Relaxed structures: Ta2O5

One point defect at a time was put into Ta2O5: O vacancy (site 2 of 3); O vacancy (site 3 of 3); Ta vacancy. The perfect cell has 28 atoms. Its lattice was held, and the atoms relaxed.

A neutral O vacancy (site 2 of 3) in Ta2O5 (C2/m), 28-atom cell, relaxed in PBE (VASP):
27
Lattice="-8.6709 0 -0.1574 -0.6363 0 -8.8768 -4.0173 -6.7423 4.3597" pbc="T T T"
Ta -7.878 -0.107 -8.443
O -0.971 -0.154 -7.664
O -8.654 -3.427 -5.809
Ta -10.418 -3.475 -5.187
O -11.157 -5.162 -4.635
O -6.821 -5.162 -4.556
O -2.592 -1.8 -4.575
O -6.952 -1.668 -4.454
Ta -7.569 -3.446 -4.026
Ta -3.285 -0.086 -3.973
O -9.321 -3.477 -3.393
O -5.024 -0.009 -3.262
O -11.126 -6.67 -2.304
O -6.637 -3.446 -2.314
O -2.352 -0.135 -2.281
O -8.339 -0.104 -1.36
O -8.479 -6.668 -1.337
O -3.965 -3.572 -1.334
Ta -10.199 -6.717 -0.622
Ta -5.704 -3.495 -0.623
Ta -1.42 -0.135 -0.569
O -6.503 -5.162 -0.118
O -2.037 -1.914 -0.142
O -6.397 -1.781 -0.02
Ta -2.808 -3.606 0.386
O -4.528 -3.655 1.101
O -10.552 -3.654 1.911

A neutral O vacancy (site 3 of 3) in Ta2O5 (C2/m), 28-atom cell, relaxed in PBE (VASP):
27
Lattice="-8.6709 0 -0.1574 -0.6363 0 -8.8768 -4.0173 -6.7423 4.3597" pbc="T T T"
Ta -7.823 -0.105 -8.396
O -0.888 -0.105 -7.587
O -6.736 -0.105 -6.806
O -8.707 -3.634 -5.834
Ta -10.435 -3.47 -5.164
Ta -6.126 -0.105 -4.941
O -6.713 -1.923 -4.664
O -11.178 -5.12 -4.582
O -2.52 -1.697 -4.631
O -6.816 -5.192 -4.486
Ta -7.581 -3.48 -4.053
Ta -3.226 -0.105 -3.928
O -9.346 -3.269 -3.424
O -5.032 -0.105 -3.297
O -6.732 -3.473 -2.329
O -2.407 -0.105 -2.19
O -4.053 -3.318 -1.317
O -8.322 -0.105 -1.321
Ta -5.781 -3.482 -0.647
Ta -1.398 -0.105 -0.522
O -6.537 -5.255 -0.271
O -10.73 -5.03 -0.305
O -6.525 -1.833 -0.065
O -2.163 -1.76 0.031
Ta -2.927 -3.472 0.464
O -4.692 -3.683 1.093
O -2.079 -3.48 2.188

A neutral Ta vacancy in Ta2O5 (C2/m), 28-atom cell, spin-polarized, relaxed in PBE (VASP):
27
Lattice="-8.6709 0 -0.1574 -0.6363 0 -8.8768 -4.0173 -6.7423 4.3597" pbc="T T T"
O -0.766 -0.105 -7.879
O -6.226 -0.105 -7.023
O -8.652 -3.685 -5.774
O -4.312 -0.105 -5.774
Ta -10.448 -3.505 -5.167
Ta -6.091 -0.105 -5.063
O -6.99 -1.736 -4.676
O -2.445 -1.745 -4.554
O -6.784 -5.158 -4.38
O -11.231 -5.01 -4.378
Ta -7.624 -3.454 -4.06
Ta -3.214 -0.105 -3.997
O -5.001 -0.105 -3.372
O -9.339 -3.404 -3.35
O -6.709 -3.291 -2.319
O -2.416 -0.105 -2.248
O -8.478 -0.105 -1.381
O -3.998 -3.267 -1.257
Ta -5.794 -3.447 -0.65
Ta -1.515 -0.105 -0.533
O -11.007 -5.216 -0.316
O -6.462 -5.207 -0.194
O -6.577 -1.942 0.139
O -2.13 -1.795 0.137
Ta -2.971 -3.498 0.457
O -4.685 -3.548 1.167
O -10.726 -3.661 2.041
